Relaxed structures from a DFT study of interstitial N in SiO2 (P3221)

They can include metastable forms and reference structures, such as a clean host or a free molecule. Learned potentials proposed many of the starting structures, and made any amorphous part.

A periodic cell (NO108Si54, charge +2, atomic moments summing to 0.8 μB), relaxed in r2SCAN:
163
Lattice="7.3794 -4.2605 -10.8317 0 8.521 -10.8317 7.3794 4.2605 10.8317" pbc="T T T"
O 8.698 5.461 -17.247
O 5.662 3.619 -16.838
Si 6.142 2.218 -16.194
O 7.639 2.402 -15.626
O 7.723 6.297 -14.913
Si 8.663 1.888 -14.479
Si 6.218 6.175 -14.43
Si 11.142 6.24 -14.419
O 5.896 4.695 -13.908
O 10.557 4.843 -13.869
O 8.123 0.517 -13.834
O 8.767 3.014 -13.322
O 11.191 7.29 -13.192
O 6.072 7.234 -12.992
Si 4.891 4.147 -12.741
Si 9.694 4.165 -12.682
Si 7.227 -0.098 -12.638
O 4.178 5.53 -12.241
O 6.313 1.051 -11.974
O 8.752 5.28 -11.977
Si 4.796 6.937 -11.78
O 3.623 8.01 -11.786
O 10.68 3.573 -11.55
O 8.266 7.789 -11.551
O 8.209 -0.714 -11.515
O 5.731 3.559 -11.513
O 13.102 7.872 -11.478
Si 6.27 2.188 -10.835
Si 8.802 6.424 -10.842
O 5.509 6.878 -10.365
O 7.731 2.469 -10.227
O 10.27 6.673 -10.246
O 3.063 4.983 -9.908
O 5.271 1.733 -9.653
O 10.192 1.756 -9.668
O 7.719 -2.537 -9.647
O 7.83 6.017 -9.615
O 12.694 6.019 -9.593
N 2.751 6.006 -9.469
Si 6.344 6.307 -9.075
Si 6.257 -2.287 -9.009
Si 3.798 1.952 -9.044
Si 8.725 1.983 -9.047
Si 11.2 6.231 -8.993
Si 0.955 6.376 -8.8
O 5.667 4.955 -8.523
O 8.194 0.594 -8.419
O 10.675 4.862 -8.333
O 3.155 9.147 -8.308
O 8.194 9.136 -8.343
O 13.141 9.102 -8.349
O 3.824 3.196 -7.994
O 8.761 3.109 -7.89
O 6.294 7.411 -7.908
O 11.21 7.394 -7.872
O 6.327 -1.166 -7.843
O 1.247 7.481 -7.728
Si 7.237 0.027 -7.252
Si 4.783 4.311 -7.322
Si 9.681 4.245 -7.209
Si 7.226 8.534 -7.201
Si 12.158 8.516 -7.206
Si 2.257 8.604 -7.087
O 6.288 1.19 -6.662
O 3.832 5.475 -6.711
O 11.202 1.144 -6.583
O 8.728 5.403 -6.615
O 6.298 9.681 -6.555
O 11.266 9.699 -6.576
O 13.482 5.368 -6.547
O 5.704 3.692 -6.157
O 3.217 -0.62 -5.99
O 8.161 -0.517 -6.034
O 10.55 3.617 -5.997
O 3.185 7.898 -5.986
O 8.115 7.88 -6.027
Si 6.193 2.299 -5.493
Si 3.737 -2.011 -5.385
Si 11.081 2.221 -5.389
Si 1.234 2.261 -5.412
Si 3.74 6.484 -5.433
Si 8.645 6.486 -5.419
Si 8.707 -1.851 -5.337
O 7.62 2.52 -4.776
O 2.69 2.632 -4.826
O 5.187 6.693 -4.767
O 10.107 6.722 -4.776
O 10.182 -1.664 -4.74
O 12.528 2.473 -4.722
O 5.175 -1.756 -4.646
O 5.146 1.792 -4.372
O 10.048 1.654 -4.269
O 2.722 5.888 -4.333
O 7.652 5.954 -4.261
O 12.555 5.986 -4.168
O 10.128 10.197 -4.25
O 5.221 10.258 -4.219
Si 3.696 2.036 -3.718
Si 8.598 1.941 -3.635
Si 13.556 1.935 -3.597
Si 6.199 6.187 -3.607
Si 11.067 6.214 -3.588
Si 8.686 10.45 -3.571
O 3.097 0.626 -3.201
O 7.95 0.545 -3.041
O 13.031 0.534 -2.993
O 5.681 4.795 -2.975
O 10.509 4.858 -2.932
O 8.159 9.064 -2.947
O 11.174 7.386 -2.46
O 3.81 3.024 -2.449
O 8.726 2.973 -2.401
O 13.644 3.015 -2.4
O 6.275 7.307 -2.438
O 8.849 11.523 -2.36
Si 2.379 -0.01 -1.908
Si 12.125 -0.048 -1.791
Si 4.751 4.17 -1.811
Si 9.622 4.166 -1.772
Si 7.23 8.429 -1.789
Si 7.255 -0.031 -1.727
O 3.811 5.307 -1.17
O 1.483 1.018 -1.075
O 11.207 1.098 -1.138
O 8.631 5.254 -1.111
O 6.334 9.597 -1.116
O 6.277 1.003 -1.011
O 5.683 3.536 -0.65
O 10.615 3.597 -0.631
O 8.181 7.805 -0.634
Si 1.357 2.203 0.023
Si 11.162 2.228 0.02
Si 8.663 6.405 0.02
Si 3.794 6.457 -0.039
Si 6.221 10.754 -0.013
Si 6.215 2.217 0.089
O 10.163 6.593 0.587
O 5.273 6.667 0.57
O 7.707 11.061 0.645
O 2.803 2.484 0.675
O 7.694 2.464 0.667
O 12.628 2.457 0.656
O 10.169 1.734 1.196
O 5.228 1.72 1.267
O 7.707 6.009 1.259
Si 8.714 1.992 1.837
Si 6.2 6.195 1.804
Si 3.755 1.986 1.876
O 5.686 4.814 2.451
O 10.697 4.88 2.54
O 7.983 9.188 2.541
O 3.81 3.087 3.049
O 8.778 3.13 2.978
O 6.157 7.34 2.952
Si 4.762 4.242 3.651
Si 9.697 4.267 3.65
Si 7.027 8.468 3.674
O 8.74 5.412 4.257
O 5.702 3.649 4.825
O 8.004 7.879 4.795
Si 6.228 2.262 5.46
O 7.678 2.495 6.134
O 7.638 5.974 6.584

A periodic cell (NO48Si24, charge -3), relaxed in r2SCAN:
73
Lattice="-4.9196 -8.521 0 -9.8392 0 0 0 0 -10.8317" pbc="T T T"
Si -3.742 -6.196 -10.828
O -9.517 -1.84 -10.182
O -4.604 -1.741 -10.209
O -12.228 -5.938 -10.007
O -7.414 -5.786 -10.019
O -9.717 -6.798 -9.933
O -4.898 -6.653 -9.808
O -7.012 -2.536 -9.662
O -2.134 -2.439 -9.617
Si -11.037 -6.531 -9.095
Si -6.317 -6.383 -9.066
Si -8.5 -2.362 -9.062
Si -3.612 -2.24 -9.032
O -11.524 -7.939 -8.46
O -6.747 -7.806 -8.406
O -4.152 -3.627 -8.41
O -8.984 -3.695 -8.319
O -10.835 -5.476 -7.876
O -8.43 -1.215 -7.912
O -5.99 -5.388 -7.804
O -3.581 -1.15 -7.837
Si -7.501 -0.065 -7.282
Si -9.916 -4.35 -7.18
Si -4.976 -4.306 -7.187
Si -2.611 -0.013 -7.208
O -13.38 -7.467 -6.637
O -10.848 -3.217 -6.506
O -8.464 -7.505 -6.403
O -5.832 -3.183 -6.414
O -3.912 -4.955 -6.16
O -6.501 -0.676 -6.185
O -1.524 -0.679 -6.221
O -8.95 -4.983 -6.07
Si -13.231 -6.339 -5.465
Si -10.846 -1.998 -5.425
Si -5.977 -1.954 -5.362
Si -8.482 -6.312 -5.29
O -11.743 -6.318 -4.934
O -6.945 -6.107 -4.813
O -9.389 -1.705 -4.834
O -4.517 -1.589 -4.768
O -4.446 -6.701 -4.287
O -2.079 -2.316 -4.267
O -6.966 -2.351 -4.184
O -9.418 -6.733 -4.077
Si -5.909 -6.523 -3.65
Si -3.515 -2.1 -3.598
Si -8.502 -2.344 -3.547
Si -10.888 -6.369 -3.393
O -6.337 -7.934 -2.998
O -11.354 -4.874 -2.985
N -8.976 -3.756 -2.99
O -4.123 -3.47 -3.007
O -11.551 -7.797 -2.903
O -5.874 -5.361 -2.531
O -8.483 -1.076 -2.473
O -3.433 -0.987 -2.428
Si -10.062 -4.364 -1.873
Si -5.024 -4.169 -1.875
Si -12.483 -8.476 -1.804
Si -7.303 -8.439 -1.788
O -10.037 -6.091 -1.622
O -5.975 -3.053 -1.213
O -13.422 -7.351 -1.104
O -7.956 -7.189 -1.109
O -11.092 -3.219 -1.134
O -4.121 -4.79 -0.69
O -1.519 -0.667 -0.659
O -6.649 -0.6 -0.609
O -9.038 -4.42 -0.41
Si -8.792 -6.029 -0.271
Si -10.964 -2.097 -0.029
Si -6.074 -1.978 -0.021

A periodic cell (NO48Si24, charge -3), relaxed in r2SCAN:
73
Lattice="-4.9196 -8.521 0 -9.8392 0 0 0 0 -10.8317" pbc="T T T"
Si -8.348 -6.265 -10.767
Si -10.823 -2.001 -10.782
Si -6.096 -2.122 -10.728
O -11.891 -5.969 -10.481
O -4.599 -1.817 -10.186
O -6.884 -6.148 -10.116
O -9.458 -1.608 -10.024
O -2.108 -2.475 -9.716
O -4.412 -6.659 -9.566
O -9.436 -6.568 -9.632
O -7.056 -2.552 -9.516
Si -10.972 -6.33 -9.169
Si -3.547 -2.255 -9.032
Si -5.874 -6.557 -8.918
Si -8.412 -1.974 -8.781
O -11.578 -7.702 -8.633
O -4.096 -3.609 -8.364
O -6.302 -7.999 -8.332
O -11.031 -4.977 -8.285
O -9.056 -3.293 -8.099
O -3.41 -1.107 -7.913
O -5.922 -5.387 -7.814
O -8.139 -0.81 -7.765
Si -7.385 -8.498 -7.222
Si -5.045 -4.189 -7.172
Si -10.145 -4.114 -7.246
Si -11.953 -8.006 -7.012
O -8.245 -7.268 -6.787
O -6.015 -3.007 -6.641
O -13.239 -7.091 -6.544
O -10.612 -7.049 -6.549
O -11.164 -3.063 -6.543
O -9.38 -4.914 -6.106
O -4.162 -4.676 -5.946
O -1.702 -0.603 -5.943
O -6.715 -0.609 -5.816
Si -9.217 -6.505 -5.674
Si -6.11 -1.986 -5.382
Si -3.68 -6.114 -5.265
Si -1.215 -2.008 -5.333
O -7.642 -6.056 -4.769
O -9.548 -1.886 -4.769
O -4.617 -1.775 -4.769
O -5.06 -6.713 -4.599
O -9.772 -6.988 -4.202
N -12.349 -5.825 -4.19
O -7.051 -2.625 -4.215
O -2.169 -2.442 -4.104
Si -6.453 -6.48 -3.836
Si -8.531 -2.389 -3.621
Si -3.674 -2.256 -3.557
Si -11.142 -6.585 -3.441
O -6.715 -7.891 -3.019
O -9.066 -3.765 -3.001
O -4.278 -3.597 -2.937
O -11.518 -8.048 -2.777
O -6.189 -5.387 -2.607
O -8.5 -1.302 -2.417
O -3.608 -1.168 -2.356
O -10.661 -5.661 -2.137
Si -5.205 -4.362 -1.873
Si -2.584 -0.043 -1.806
Si -9.805 -4.396 -1.718
Si -7.59 -0.158 -1.721
O -13.496 -7.585 -1.065
O -8.37 -7.478 -0.991
O -6.065 -3.271 -1.034
O -10.656 -3.22 -0.995
O -4.224 -5.056 -0.798
O -1.535 -0.716 -0.763
O -8.677 -4.859 -0.644
O -6.681 -0.783 -0.546
Si -13.402 -6.323 -0.063

A periodic cell (NO48Si24, charge -3), relaxed in r2SCAN:
73
Lattice="-4.9196 -8.521 0 -9.8392 0 0 0 0 -10.8317" pbc="T T T"
Si -3.687 -6.351 -10.773
Si -6.064 -2.055 -10.809
Si -8.131 -6.527 -10.496
O -6.637 -5.797 -10.406
O -12.046 -6.017 -10.239
O -4.604 -1.812 -10.191
O -9.491 -1.705 -10.127
O -9.569 -6.277 -9.681
O -2.13 -2.525 -9.742
O -7.058 -2.498 -9.617
O -4.529 -6.9 -9.541
N -7.51 -7.635 -9.203
Si -10.996 -6.353 -9.062
Si -6.098 -6.675 -8.958
Si -8.5 -2.211 -8.959
Si -3.548 -2.234 -9.016
O -11.411 -7.798 -8.419
O -4.056 -3.632 -8.375
O -9.101 -3.537 -8.282
O -6.083 -5.246 -8.021
O -11.107 -5.247 -7.866
O -3.435 -1.18 -7.841
O -8.343 -1.066 -7.836
Si -7.463 -8.284 -7.521
O -5.906 -7.672 -7.536
Si -5.112 -4.24 -7.309
Si -12.329 -8.414 -7.246
Si -10.12 -4.164 -7.19
O -8.578 -7.29 -6.732
O -6 -3.039 -6.658
O -11.026 -2.999 -6.566
O -13.17 -7.259 -6.54
O -4.255 -4.857 -6.057
O -6.49 -0.541 -6.08
O -9.246 -4.846 -6.016
O -2.059 -0.58 -5.919
Si -8.685 -6.29 -5.515
Si -6.118 -1.977 -5.461
Si -3.712 -6.216 -5.392
Si -1.373 -1.885 -5.39
O -7.278 -6.004 -4.766
O -4.74 -1.828 -4.663
O -9.737 -1.711 -4.692
O -12.206 -5.903 -4.538
O -9.733 -6.853 -4.402
O -4.796 -6.829 -4.359
O -7.254 -2.469 -4.422
O -2.262 -2.599 -4.209
Si -6.24 -6.574 -3.678
Si -11.076 -6.549 -3.574
Si -3.705 -2.355 -3.551
Si -8.663 -2.302 -3.647
O -11.616 -7.96 -2.984
O -6.762 -7.945 -3.023
O -9.069 -3.72 -3.014
O -4.233 -3.74 -2.928
O -6.084 -5.467 -2.514
O -10.79 -5.552 -2.357
O -8.487 -1.24 -2.43
O -3.622 -1.244 -2.382
Si -5.177 -4.38 -1.761
Si -7.581 -0.074 -1.787
Si -2.62 -0.118 -1.775
Si -9.723 -4.494 -1.713
O -13.442 -7.471 -1.132
O -6.046 -3.167 -1.147
O -10.656 -3.385 -0.973
O -8.393 -7.608 -0.937
O -1.479 -0.865 -0.916
O -8.645 -5.141 -0.785
O -4.185 -4.991 -0.66
O -6.609 -0.685 -0.649
Si -10.878 -2.117 -0.019

A periodic cell (NO48Si24, charge +3), relaxed in r2SCAN:
73
Lattice="-4.9196 -8.521 0 -9.8392 0 0 0 0 -10.8317" pbc="T T T"
Si -8.617 -6.116 -10.803
O -4.781 -2.136 -10.218
O -7.133 -5.887 -10.128
O -9.83 -1.774 -10.145
O -12.095 -5.908 -9.981
O -4.69 -6.866 -9.948
Si -3.849 -3.391 -9.872
O -2.342 -2.896 -9.861
O -7.316 -2.536 -9.866
O -9.576 -6.641 -9.604
Si -6.114 -6.74 -9.271
Si -8.711 -2.275 -9.109
Si -10.996 -6.402 -8.892
O -6.716 -8.085 -8.581
O -4.367 -4.212 -8.592
O -11.446 -7.875 -8.313
O -9.086 -3.641 -8.349
O -8.551 -1.072 -8.03
O -4.141 -0.895 -7.919
O -10.919 -5.354 -7.672
O -5.877 -6.106 -7.619
N -4.699 -0.153 -7.291
Si -7.542 -0.113 -7.263
Si -5.048 -4.64 -7.187
Si -9.993 -4.137 -7.106
Si -6.696 -7.638 -7.015
O -6.021 -3.502 -6.611
O -10.881 -2.895 -6.565
O -8.098 -7.044 -6.51
O -13.292 -7.549 -6.443
O -6.517 -0.964 -6.323
O -3.994 -5.045 -6.073
O -1.261 -0.257 -6.059
O -9.019 -4.673 -5.912
Si -6.046 -2.299 -5.496
Si -10.825 -1.753 -5.417
Si -13.3 -6.38 -5.322
Si -8.38 -5.994 -5.254
O -4.56 -1.975 -4.965
O -11.84 -6.07 -4.759
O -9.356 -1.666 -4.781
O -6.897 -5.829 -4.607
O -6.998 -2.596 -4.252
O -2.071 -2.125 -4.288
O -4.512 -6.827 -4.184
O -9.356 -6.699 -4.203
Si -3.561 -2.124 -3.687
Si -10.836 -6.525 -3.577
Si -8.435 -2.236 -3.584
Si -5.928 -6.519 -3.478
O -11.32 -7.949 -3.005
O -9.007 -3.609 -2.967
O -3.946 -3.512 -2.897
O -6.575 -7.841 -2.842
O -3.717 -0.931 -2.606
O -10.856 -5.415 -2.412
O -8.334 -1.099 -2.431
O -5.678 -5.469 -2.265
Si -12.319 -8.444 -1.849
Si -7.673 -8.43 -1.8
Si -9.993 -4.184 -1.829
Si -4.994 -4.104 -1.844
O -13.158 -7.133 -1.315
O -6.095 -3.057 -1.342
O -11.008 -3.027 -1.345
O -8.524 -7.219 -1.143
O -9.133 -4.711 -0.553
O -2.021 -0.675 -0.565
O -6.565 -0.52 -0.585
O -4.081 -4.569 -0.375
Si -1.368 -2.064 -0.07
Si -6.246 -2.019 -0.1
Si -13.383 -6.214 -0.04

A periodic cell (NO108Si54, charge +3), relaxed in r2SCAN:
163
Lattice="7.3794 -4.2605 -10.8317 0 8.521 -10.8317 7.3794 4.2605 10.8317" pbc="T T T"
O 8.787 5.251 -17.551
O 5.768 3.447 -17.03
Si 6.221 2.113 -16.255
Si 8.683 6.328 -16.346
O 7.71 2.34 -15.678
O 7.691 5.877 -15.175
Si 6.258 6.202 -14.491
Si 11.15 6.323 -14.528
Si 8.7 1.984 -14.448
O 5.705 4.868 -13.779
O 10.677 4.944 -13.826
O 8.204 0.626 -13.733
O 8.742 3.194 -13.378
O 6.377 7.372 -13.391
O 11.113 7.472 -13.397
Si 9.682 4.319 -12.699
Si 4.74 4.298 -12.623
Si 7.285 0.05 -12.549
O 8.716 5.435 -12.043
O 3.842 5.537 -12.022
O 6.38 1.216 -11.92
O 10.573 3.662 -11.507
O 8.117 7.941 -11.494
O 12.948 7.884 -11.495
O 8.245 -0.615 -11.411
O 5.602 3.691 -11.396
O 3.176 8.064 -11.128
Si 8.565 -2.097 -10.899
Si 8.601 6.54 -10.863
Si 13.477 6.496 -10.869
Si 6.19 2.326 -10.766
Si 11.083 2.319 -10.801
Si 3.659 6.408 -10.699
O 10.044 6.758 -10.195
O 7.619 2.635 -10.069
O 5.023 6.765 -9.961
O 12.47 5.903 -9.759
O 7.607 -2.538 -9.694
O 2.538 5.82 -9.726
O 7.553 6.073 -9.721
O 5.216 1.729 -9.626
O 10.083 1.824 -9.615
Si 6.129 -2.322 -9.072
Si 11.044 6.198 -9.069
Si 3.748 1.971 -9.004
Si 8.629 2.085 -8.956
Si 1.094 6.037 -9.005
Si 6.184 6.288 -8.91
O 3.169 8.702 -8.532
O 8.117 0.625 -8.371
O 10.502 4.816 -8.428
O 13.032 9.069 -8.434
O 5.733 4.873 -8.286
O 8.221 9.056 -8.317
O 10.517 -0.902 -7.969
O 6.197 -1.176 -7.925
O 11.175 7.278 -7.883
O 3.827 3.088 -7.841
O 1.294 7.051 -7.755
O 6.256 7.438 -7.772
O 8.744 3.06 -7.681
N 9.996 -0.116 -7.378
Si 12.142 8.398 -7.261
Si 7.124 -0.069 -7.247
Si 4.782 4.198 -7.165
Si 9.637 4.311 -7.162
Si 2.263 8.246 -7.249
Si 7.226 8.574 -7.14
O 8.703 5.473 -6.566
O 11.238 9.531 -6.563
O 6.41 9.875 -6.59
O 6.267 1.03 -6.478
O 11.565 1.404 -6.514
O 13.584 5.093 -6.458
O 3.831 5.315 -6.509
O 8.187 -0.801 -6.234
O 3.261 -0.727 -6.079
O 3.248 7.8 -6.061
O 0.913 3.54 -6.021
O 5.71 3.549 -6.018
O 10.652 3.81 -5.99
O 8.07 7.947 -5.916
Si 3.809 -2.101 -5.439
Si 3.796 6.446 -5.361
Si 8.651 6.551 -5.351
Si 1.39 2.155 -5.327
Si 6.258 2.199 -5.349
Si 11.244 2.494 -5.302
O 10.143 -1.851 -4.93
O 5.282 -1.826 -4.845
O 7.752 2.446 -4.805
O 10.132 6.787 -4.756
O 2.853 2.323 -4.712
O 12.718 2.693 -4.67
O 5.251 6.69 -4.72
O 5.249 10.547 -4.351
O 10.236 1.824 -4.262
O 2.8 5.979 -4.185
O 7.704 5.969 -4.177
O 12.603 6.055 -4.201
O 10.235 10.192 -4.225
O 5.312 1.723 -4.125
Si 8.755 1.996 -3.623
Si 11.132 6.295 -3.589
Si 8.796 10.427 -3.559
Si 3.85 1.948 -3.502
Si 13.659 2.059 -3.49
Si 6.242 6.199 -3.537
O 8.318 0.556 -3.054
O 13.054 0.671 -2.958
O 10.649 4.881 -2.974
O 8.176 9.058 -3.001
O 5.726 4.83 -2.851
O 3.348 0.58 -2.762
O 8.764 3.116 -2.461
O 3.801 3.117 -2.393
O 6.29 7.332 -2.382
O 11.168 7.418 -2.414
O 13.732 3.127 -2.294
O 8.968 11.432 -2.275
Si 7.307 0.002 -1.925
Si 2.263 -0.014 -1.754
Si 12.059 0.036 -1.842
Si 9.68 4.284 -1.829
Si 7.222 8.513 -1.815
Si 4.746 4.236 -1.714
O 6.388 1.225 -1.404
O 1.165 1.047 -1.258
O 11.125 1.194 -1.228
O 8.755 5.473 -1.245
O 6.289 9.694 -1.244
O 3.846 5.403 -1.056
O 10.558 3.688 -0.612
O 8.172 7.971 -0.617
O 5.58 3.547 -0.503
Si 6.184 2.113 -0.076
Si 8.734 6.567 -0.068
Si 11.065 2.275 -0.029
O 2.718 2.068 0.485
O 12.537 2.467 0.598
O 10.156 6.764 0.644
O 7.528 2.371 0.747
O 5.163 6.865 0.735
O 7.518 10.968 0.719
O 5.135 1.247 0.85
Si 3.612 0.802 0.91
O 10.073 1.748 1.126
O 7.699 6.018 1.069
Si 6.239 6.123 1.635
Si 8.642 1.929 1.832
O 5.681 4.737 2.303
O 7.875 8.876 2.388
O 10.574 4.861 2.463
O 8.713 3.081 2.97
O 6.387 6.795 3.268
Si 9.686 4.181 3.626
Si 7.212 8.284 3.74
Si 5.638 5.145 3.87
O 8.737 5.29 4.342
O 6.115 3.967 4.811
Si 6.394 2.453 5.431
O 7.812 2.582 6.183
O 7.718 6.023 6.667

A periodic cell (NO48Si24, charge +3), relaxed in r2SCAN:
73
Lattice="-4.9196 -8.521 0 -9.8392 0 0 0 0 -10.8317" pbc="T T T"
Si -13.319 -6.153 -10.783
O -4.517 -1.678 -10.378
O -6.974 -6.055 -10.324
O -9.448 -2.041 -10.305
O -11.847 -5.999 -10.125
O -9.388 -6.838 -9.586
O -2.107 -2.543 -9.578
O -4.501 -6.425 -9.545
O -6.851 -2.622 -9.383
Si -3.563 -2.043 -9.116
Si -10.836 -6.515 -8.977
Si -6.029 -6.292 -9.043
Si -8.549 -2.317 -9.028
O -4.415 -3.233 -8.383
O -11.421 -7.899 -8.308
O -6.425 -7.609 -8.225
O -8.865 -3.635 -8.192
O -6.259 -4.987 -8.055
Si -5.972 -3.426 -8.063
O -8.559 -1.015 -8.078
O -3.471 -0.847 -8.066
O -10.75 -5.427 -7.778
Si -12.662 -8.342 -7.435
Si -7.471 -8.334 -7.244
Si -9.848 -4.293 -7.074
O -6.423 -2.59 -6.766
O -13.52 -7.146 -6.742
O -3.112 -4.439 -6.605
O -8.469 -7.303 -6.521
O -10.854 -3.13 -6.55
O -1.689 -0.598 -6.118
O -8.983 -4.856 -5.836
O -7.284 -0.322 -5.787
N -3.403 -4.419 -5.536
Si -1.298 -1.987 -5.441
Si -6.453 -1.79 -5.35
Si -8.427 -6.278 -5.273
Si -13.098 -7.359 -5.176
O -4.972 -1.557 -4.782
O -11.903 -6.389 -4.718
O -6.904 -6.147 -4.731
O -2.579 -2.576 -4.583
O -9.855 -1.767 -4.522
O -7.362 -2.485 -4.257
O -4.498 -7.246 -4.214
O -9.4 -6.852 -4.095
Si -3.91 -2.175 -3.694
Si -5.948 -6.767 -3.577
Si -10.869 -6.73 -3.455
Si -8.763 -2.308 -3.463
O -4.436 -3.571 -3.103
O -6.578 -8.1 -2.96
O -9.15 -3.741 -2.878
O -11.503 -8.104 -2.844
O -3.605 -1.182 -2.489
O -5.762 -5.664 -2.419
O -10.968 -5.571 -2.361
O -8.61 -1.169 -2.33
Si -5.031 -4.362 -1.822
Si -2.622 -0.103 -1.782
Si -10.064 -4.396 -1.72
Si -7.617 -0.087 -1.669
O -8.464 -7.455 -1.167
O -11.059 -3.27 -1.143
O -13.339 -7.39 -1.003
O -6.045 -3.343 -1.031
O -3.911 -4.81 -0.742
O -9.1 -4.956 -0.559
O -1.704 -0.747 -0.611
O -6.791 -0.822 -0.482
Si -8.477 -6.336 -0.003
Si -11.001 -2.138 -0.009
Si -5.982 -2.104 -0.025

A periodic cell (NO108Si54, charge +3), relaxed in r2SCAN:
163
Lattice="7.3794 -4.2605 -10.8317 0 8.521 -10.8317 7.3794 4.2605 10.8317" pbc="T T T"
O 5.798 5.029 -18.999
Si 8.708 4.993 -18.968
O 8.413 5.674 -17.569
O 5.753 3.639 -16.792
Si 6.264 2.234 -16.161
O 7.795 2.302 -15.596
O 7.534 6.025 -15.115
Si 10.958 6.277 -14.556
Si 8.752 1.75 -14.411
Si 6.107 6.244 -14.381
O 10.48 4.893 -13.907
O 8.153 0.443 -13.688
O 5.6 4.863 -13.735
O 11.176 7.383 -13.426
O 8.926 2.925 -13.323
O 6.241 7.338 -13.209
Si 9.703 4.185 -12.674
Si 7.074 -0.061 -12.596
Si 4.693 4.245 -12.547
O 6.212 1.161 -12.021
O 8.745 5.278 -11.974
O 3.763 5.373 -11.855
O 10.737 3.646 -11.556
O 8.232 7.843 -11.561
O 13.039 7.819 -11.566
O 5.66 3.65 -11.395
O 3.268 7.915 -11.447
O 7.849 -0.726 -11.318
Si 8.729 6.47 -10.87
Si 8.675 -1.975 -10.807
Si 6.215 2.252 -10.826
Si 3.76 6.544 -10.745
O 7.704 2.469 -10.251
O 10.19 6.741 -10.233
O 5.223 6.741 -10.093
O 10.178 1.845 -9.669
O 7.726 6.026 -9.671
O 12.661 6.028 -9.665
O 5.27 1.704 -9.625
O 2.755 6.194 -9.517
O 7.839 -2.538 -9.339
Si 3.772 1.918 -9.08
Si 1.208 6.364 -9.095
Si 8.711 2.096 -9.045
Si 6.298 6.264 -8.993
Si 11.198 6.301 -9.044
Si 6.158 -2.128 -8.906
O 2.871 9.403 -8.576
O 10.668 4.944 -8.37
O 8.184 0.758 -8.292
O 5.792 4.867 -8.292
O 8.329 9.074 -8.325
O 0.975 7.706 -8.171
O 6.211 -0.863 -7.933
O 3.811 3.086 -7.937
O 8.719 3.264 -7.932
O 11.31 7.449 -7.906
O 6.384 7.377 -7.812
Si 4.632 4.301 -7.367
Si 7.113 0.278 -7.197
Si 9.682 4.358 -7.244
Si 7.348 8.522 -7.183
Si 12.18 8.534 -7.107
O 3.7 5.474 -6.703
O 4.256 8.405 -6.673
O 11.139 1.209 -6.627
O 6.188 1.513 -6.641
O 8.752 5.514 -6.605
O 6.383 9.722 -6.643
O 13.583 5.399 -6.515
O 11.188 9.645 -6.5
O 0.764 3.685 -6.055
O 10.555 3.713 -6.055
O 3.193 -0.603 -6.028
O 7.879 -0.409 -5.943
O 8.14 7.941 -5.905
O 5.162 3.864 -5.746
N 3.962 8.424 -5.607
Si 3.662 -1.996 -5.362
Si 8.43 -1.846 -5.444
Si 1.239 2.288 -5.413
Si 11.037 2.309 -5.443
Si 8.74 6.54 -5.358
Si 6.025 2.394 -5.288
Si 4.098 5.357 -5.14
O 9.948 -1.753 -4.894
O 12.488 2.497 -4.776
O 5.081 -1.728 -4.662
O 2.688 2.551 -4.725
O 7.469 2.699 -4.668
O 5.245 6.415 -4.743
O 10.209 6.762 -4.749
O 4.964 10.128 -4.538
O 9.956 1.79 -4.361
O 9.974 10.283 -4.269
O 5.075 1.694 -4.214
O 2.836 5.52 -4.198
O 7.771 5.935 -4.195
O 12.669 6.061 -4.116
Si 8.555 2.05 -3.616
Si 13.508 1.996 -3.637
Si 3.625 1.962 -3.542
Si 6.331 6.091 -3.522
Si 11.17 6.253 -3.543
Si 8.563 10.481 -3.537
O 8.019 0.644 -3.036
O 13.045 0.582 -3.028
O 10.625 4.847 -2.967
O 8.077 9.055 -2.971
O 3.027 0.613 -2.933
O 5.721 4.702 -2.946
O 3.791 3.062 -2.369
O 8.743 3.086 -2.399
O 13.521 3.083 -2.434
O 6.27 7.241 -2.419
O 11.149 7.347 -2.351
O 8.679 11.543 -2.322
Si 12.113 -0.033 -1.87
Si 7.212 -0.036 -1.807
Si 9.705 4.229 -1.793
Si 7.175 8.431 -1.787
Si 2.221 -0.073 -1.718
Si 4.767 4.174 -1.719
O 11.2 1.099 -1.173
O 8.74 5.359 -1.161
O 6.156 9.544 -1.227
O 6.285 1.075 -1.096
O 3.867 5.37 -1.143
O 1.277 1.038 -0.969
O 5.709 3.582 -0.559
O 10.674 3.619 -0.642
O 8.129 7.865 -0.617
Si 6.186 10.698 -0.1
Si 11.185 2.226 -0.019
Si 3.827 6.538 -0.014
Si 8.7 6.484 -0.004
Si 6.242 2.188 0.06
O 7.709 10.881 0.412
O 2.759 2.728 0.511
O 12.704 2.395 0.592
O 5.298 6.744 0.602
O 10.193 6.705 0.571
O 7.696 2.39 0.707
O 5.165 1.716 1.191
O 10.23 1.795 1.209
O 7.75 6.003 1.211
Si 3.72 2.168 1.702
Si 8.757 1.967 1.846
Si 6.277 6.289 1.803
O 10.607 4.843 2.451
O 5.73 4.932 2.482
O 8.155 9.331 2.564
O 3.802 3.211 2.912
O 6.319 7.457 2.913
O 8.736 3.097 3.001
Si 4.731 4.349 3.595
Si 9.651 4.267 3.627
Si 7.194 8.592 3.635
O 8.73 5.434 4.254
O 5.606 3.674 4.782
Si 6.157 2.292 5.368
O 7.471 2.528 6.237
O 7.603 6.064 6.573
